BaLu2Zr (P-6m2)

This crystal was derived from BaY2Zr (P-6m2; itself made from LaY by substitution) by replacing Y by Lu.

How was it computed?
VASP relaxed the cell in PBEsol, with PBE PAW potentials (Zr_sv, Ba_sv, Lu_3), a 500 eV cutoff, Gaussian smearing of 0.1 eV. A copy was also relaxed with the machine-learned potential PET-OMat-S.

Computing times, on virtual CPUs of a shared server
Method | k-points | One run
PBEsol (VASP) | 11×11×3 | 3.1 min on 1 CPU
TPSS (VASP) | 11×11×3 | 10 min on 1 CPU
PET-OMat-S | n/a | under 1 s on 1 CPU
One run is the wall time to compute the 4-atom cell from scratch, at fixed geometry with those k-points, plus any analysis of its bands, orbitals and charges, which differs between methods.

The density of states is a broadened average over interpolated bands, and can be 20% or more from the value at the Fermi level itself. The Fermi velocity is from interpolated bands, which at times puts it 10 to 20% too low.

What does the calculation predict?
Property | PBEsol | PET-OMat-S
Formation energy (eV/atom) | 0.216 | 0.245
Volume per atom (Å³) | 30.21 | 32.11
Bulk modulus (GPa) | n/a | 34
Density of states at E_F (states/eV per atom) | 1.19 | n/a
Mean Fermi velocity (10⁵ m/s) | 2.6 | n/a

It has no band gap in PBEsol, and the states at the Fermi level are mainly Lu d and Zr d.

What is known of its stability?
At 0 K, PET-OMat-S finds it unstable, with imaginary vibration in a supercell of 64 atoms (down to 62i cm⁻¹). In PBEsol it is unstable against its elements.

Where are the atoms?
Hexagonal, P-6m2 (No. 187), with a = 3.463 Å, c = 11.635 Å
Lu 2g (0, 0, 0.2852)
Zr 1d (1/3, 2/3, 1/2)
Ba 1e (2/3, 1/3, 0)